Relaxed structures: MnNi2As

Biaxial strain was applied to MnNi2As in the (001) plane. Positive strain is tensile. Indices refer to the conventional cell of the ordered crystal (P4/mmm). The atoms and the rest of the lattice relaxed, so that the only stress is the imposed one.

MnNi2As (P4/mmm), -0.8% biaxial strain in the (001) plane, spin-polarized, relaxed in PBEsol (VASP):
{"group": "P4/mmm", "cell": {"a": 3.542, "c": 3.665}, "sites": [["As", "1c", 0.5, 0.5, 0], ["Mn", "1a", 0, 0, 0], ["Ni", "2e", 0, 0.5, 0.5]]}

MnNi2As (P4/mmm), -0.8% biaxial strain in the (001) plane, spin-polarized, relaxed in r2SCAN (VASP) (doubtful):
{"group": "P4/mmm", "cell": {"a": 3.651, "c": 7.266}, "sites": [["As", "1c", 0.5, 0.5, 0], ["As", "1d", 0.5, 0.5, 0.5], ["Mn", "1a", 0, 0, 0], ["Mn", "1b", 0, 0, 0.5], ["Ni", "4i", 0, 0.5, 0.2491]]}

MnNi2As (P4/mmm), -1.6% biaxial strain in the (001) plane, spin-polarized, relaxed in PBEsol (VASP):
{"group": "P4/mmm", "cell": {"a": 3.514, "c": 3.693}, "sites": [["As", "1c", 0.5, 0.5, 0], ["Mn", "1a", 0, 0, 0], ["Ni", "2e", 0, 0.5, 0.5]]}

MnNi2As (P4/mmm), -1.6% biaxial strain in the (001) plane, spin-polarized, relaxed in r2SCAN (VASP):
{"group": "P4/mmm", "cell": {"a": 3.622, "c": 7.326}, "sites": [["As", "1c", 0.5, 0.5, 0], ["As", "1d", 0.5, 0.5, 0.5], ["Mn", "1a", 0, 0, 0], ["Mn", "1b", 0, 0, 0.5], ["Ni", "4i", 0, 0.5, 0.2492]]}

MnNi2As (P4/mmm), -2.4% biaxial strain in the (001) plane, spin-polarized, relaxed in PBEsol (VASP):
{"group": "P4/mmm", "cell": {"a": 3.485, "c": 3.72}, "sites": [["As", "1c", 0.5, 0.5, 0], ["Mn", "1a", 0, 0, 0], ["Ni", "2e", 0, 0.5, 0.5]]}

MnNi2As (P4/mmm), -2.4% biaxial strain in the (001) plane, spin-polarized, relaxed in r2SCAN (VASP):
{"group": "P4/mmm", "cell": {"a": 3.592, "c": 7.377}, "sites": [["As", "1c", 0.5, 0.5, 0], ["As", "1d", 0.5, 0.5, 0.5], ["Mn", "1a", 0, 0, 0], ["Mn", "1b", 0, 0, 0.5], ["Ni", "4i", 0, 0.5, 0.2497]]}

MnNi2As (P4/mmm), -2.4% biaxial strain in the (001) plane, other dimensions held, spin-polarized, relaxed in PBEsol (VASP):
{"group": "P4/mmm", "cell": {"a": 3.485, "c": 3.638}, "sites": [["As", "1c", 0.5, 0.5, 0], ["Mn", "1a", 0, 0, 0], ["Ni", "2e", 0, 0.5, 0.5]]}

MnNi2As (P4/mmm), -2.4% biaxial strain in the (001) plane, other dimensions held, spin-polarized, relaxed in r2SCAN (VASP):
{"group": "P4/mmm", "cell": {"a": 3.592, "c": 3.603}, "sites": [["As", "1c", 0.5, 0.5, 0], ["Mn", "1a", 0, 0, 0], ["Ni", "2e", 0, 0.5, 0.5]]}
